CuPtNiGa (P4/nmm)

CuPtNiGa was modelled from Pt2NiGa (I4/mmm) by making a 1 + 1 superlattice of Pt and Au (001) planes, then replacing Au by Cu.

Method
Structure relaxed by PBEsol in our DFT code. Relaxed separately: the hybrid HSE06 (our DFT code) and the machine-learned potential MACE-MPA-0.

Computing times, on virtual CPUs of a shared AMD EPYC server
Method | k-points | One run
PBEsol (our DFT code) | 9×9×5 | 42 s on 1 CPU
r2SCAN (GPAW) | 9×9×5 | not given
mBEEF (VASP) | 9×9×5 | not given
HISS (our DFT code) | 7×7×4 | 70 s on 4 CPUs
HSE06 (our DFT code) | 7×7×4 | 64 s on 4 CPUs
MACE-MPA-0 | n/a | under 1 s on 1 CPU
One run is the wall time to compute the 8-atom cell from scratch, at fixed geometry with those k-points, plus any analysis of its bands, orbitals and charges, which differs between methods.

A machine-learned potential finds that this structure, once disturbed, distorts and gains at least 14 meV per atom. The properties listed below are for a state with no moment on Ni. HSE06 tends to make a metal's bands too wide and its moments too large, so a GGA is often nearer to measurement. The density of states is a broadened average over interpolated bands, and can be 20% or more from the value at the Fermi level itself.

Structure
The crystal is tetragonal (P4/nmm). Its primitive cell in JSON:
{"lattice_angstrom": [[0.0, -3.8746, 0.0], [-3.8746, 0.0, 0.0], [0.0, 0.0, -6.7181]], "species": ["Ni", "Ni", "Ga", "Ga", "Cu", "Cu", "Pt", "Pt"], "fractional": [[0.0, 0.0, 0.9815], [0.5, 0.5, 0.5185], [0.5, 0.5, 0.9873], [0.0, 0.0, 0.5127], [0.5, 0.0, 0.75], [0.0, 0.5, 0.75], [0.0, 0.5, 0.25], [0.5, 0.0, 0.25]]}

Properties
Property | PBEsol | HSE06 | MACE-MPA-0
Formation energy (eV/atom) | −0.289 | −0.338 | −0.278
Volume per atom (Å³) | 12.61 | 12.86 | 13.14
Bulk modulus (GPa) | n/a | n/a | 171
Density of states at E_F (states/eV per atom) | 0.42 | 0.26 | n/a
Highest phonon at Γ (cm⁻¹) | 243 | 237 | 218

It has no band gap in PBEsol. It has none in HISS or HSE06 either.

Stability
At 0 K, PBEsol finds no imaginary vibration at the zone centre, though MACE-MPA-0 finds it unstable, with imaginary vibration in a supercell of 32 atoms (down to 35i cm⁻¹).